Relaxed structures: Pd2GaAl2

In Pd2GaAl2, a fraction x of the Ga atoms was replaced by In. Every composition used one cell of 10 atoms with 2 of these sites, and the atoms and the lattice relaxed.

Pd2GaAl2 (C2/m), relaxed in r2SCAN (our DFT code):
{"group": "C2/m", "cell": {"a": 7.306, "b": 4.22, "c": 5.182, "beta": 90.01}, "sites": [["Al", "4i", 0.1667, 0.5, 0.3542], ["Ga", "2a", 0, 0, 0], ["Pd", "4i", 0.1667, 0.5, 0.8393]]}

Pd2GaAl2 (C2/m), relaxed in PBEsol (our DFT code):
{"group": "C2/m", "cell": {"a": 7.284, "b": 4.208, "c": 5.167, "beta": 90.01}, "sites": [["Al", "4i", 0.1667, 0.5, 0.3545], ["Ga", "2a", 0, 0, 0], ["Pd", "4i", 0.1667, 0.5, 0.8407]]}

Pd2GaAl2 (C2/m), relaxed in optPBE-vdW (VASP):
{"group": "C2/m", "cell": {"a": 7.385, "b": 4.269, "c": 5.251, "beta": 90.02}, "sites": [["Al", "4i", 0.1668, 0.5, 0.6455], ["Ga", "2a", 0, 0, 0], ["Pd", "4i", 0.1667, 0.5, 0.1647]]}

Pd2GaAl2 (C2/m), relaxed in r2SCAN+rVV10 (our DFT code):
{"group": "C2/m", "cell": {"a": 7.284, "b": 4.207, "c": 5.171, "beta": 90.01}, "sites": [["Al", "4i", 0.1667, 0.5, 0.3544], ["Ga", "2a", 0, 0, 0], ["Pd", "4i", 0.1667, 0.5, 0.8397]]}

Pd2GaAl2 (C2/m), relaxed in HSE06 (our DFT code):
{"group": "C2/m", "cell": {"a": 7.317, "b": 4.227, "c": 5.175, "beta": 90.02}, "sites": [["Al", "4i", 0.1667, 0.5, 0.3542], ["Ga", "2a", 0, 0, 0], ["Pd", "4i", 0.1667, 0.5, 0.8405]]}

Pd2GaAl2 (C2/m), relaxed in HSE12s (our DFT code):
{"group": "C2/m", "cell": {"a": 7.308, "b": 4.221, "c": 5.17, "beta": 90.03}, "sites": [["Al", "4i", 0.1667, 0.5, 0.3537], ["Ga", "2a", 0, 0, 0], ["Pd", "4i", 0.1666, 0.5, 0.8396]]}

Pd4InGaAl4 (C2/m), relaxed in PBEsol (our DFT code):
{"group": "C2/m", "cell": {"a": 12.74, "b": 4.287, "c": 7.476, "beta": 125.84}, "sites": [["Al", "4i", 0.1759, 0.5, 0.3476], ["Al", "4i", 0.1783, 0, 0.8401], ["Ga", "2d", 0, 0.5, 0.5], ["In", "2a", 0, 0, 0], ["Pd", "4i", 0.081, 0.5, 0.9006], ["Pd", "4i", 0.0822, 0, 0.4245]]}

Pd4InGaAl4 (C2/m), relaxed in optPBE-vdW (VASP):
{"group": "C2/m", "cell": {"a": 12.946, "b": 4.348, "c": 7.587, "beta": 125.74}, "sites": [["Al", "4i", 0.1757, 0.5, 0.3479], ["Al", "4i", 0.1785, 0, 0.8399], ["Ga", "2d", 0, 0.5, 0.5], ["In", "2a", 0, 0, 0], ["Pd", "4i", 0.0838, 0.5, 0.9021], ["Pd", "4i", 0.0853, 0, 0.4281]]}

Pd4InGaAl4 (C2/m), relaxed in r2SCAN+rVV10 (our DFT code):
{"group": "C2/m", "cell": {"a": 12.752, "b": 4.289, "c": 7.473, "beta": 125.8}, "sites": [["Al", "4i", 0.1761, 0.5, 0.3482], ["Al", "4i", 0.1784, 0, 0.8401], ["Ga", "2d", 0, 0.5, 0.5], ["In", "2a", 0, 0, 0], ["Pd", "4i", 0.0816, 0.5, 0.9015], ["Pd", "4i", 0.0826, 0, 0.4248]]}

Pd4InGaAl4 (C2/m), relaxed in HSE06 (our DFT code):
{"group": "C2/m", "cell": {"a": 12.769, "b": 4.31, "c": 7.513, "beta": 125.93}, "sites": [["Al", "4i", 0.1759, 0.5, 0.3487], ["Al", "4i", 0.1783, 0, 0.8396], ["Ga", "2d", 0, 0.5, 0.5], ["In", "2a", 0, 0, 0], ["Pd", "4i", 0.0808, 0.5, 0.9005], ["Pd", "4i", 0.0823, 0, 0.4246]]}

Pd4InGaAl4 (C2/m), relaxed in HSE12s (our DFT code):
{"group": "C2/m", "cell": {"a": 12.756, "b": 4.304, "c": 7.503, "beta": 125.92}, "sites": [["Al", "4i", 0.1757, 0.5, 0.3486], ["Al", "4i", 0.178, 0, 0.8392], ["Ga", "2d", 0, 0.5, 0.5], ["In", "2a", 0, 0, 0], ["Pd", "4i", 0.0813, 0.5, 0.9011], ["Pd", "4i", 0.0827, 0, 0.4249]]}

Pd2InAl2 (C2/m), relaxed in r2SCAN (our DFT code):
{"group": "C2/m", "cell": {"a": 7.631, "b": 4.405, "c": 5.186, "beta": 90.03}, "sites": [["Al", "4i", 0.1666, 0.5, 0.3525], ["In", "2a", 0, 0, 0], ["Pd", "4i", 0.1665, 0.5, 0.8307]]}

Pd2InAl2 (C2/m), relaxed in PBEsol (our DFT code):
{"group": "C2/m", "cell": {"a": 7.606, "b": 4.391, "c": 5.163, "beta": 90.03}, "sites": [["Al", "4i", 0.1666, 0.5, 0.3519], ["In", "2a", 0, 0, 0], ["Pd", "4i", 0.1665, 0.5, 0.8321]]}

Pd2InAl2 (C2/m), relaxed in optPBE-vdW (VASP):
{"group": "C2/m", "cell": {"a": 7.714, "b": 4.453, "c": 5.263, "beta": 90.01}, "sites": [["Al", "4i", 0.1666, 0.5, 0.3515], ["In", "2a", 0, 0, 0], ["Pd", "4i", 0.1666, 0.5, 0.8251]]}

Pd2InAl2 (C2/m), relaxed in r2SCAN+rVV10 (our DFT code):
{"group": "C2/m", "cell": {"a": 7.605, "b": 4.391, "c": 5.174, "beta": 90.04}, "sites": [["Al", "4i", 0.1666, 0.5, 0.3527], ["In", "2a", 0, 0, 0], ["Pd", "4i", 0.1665, 0.5, 0.8312]]}
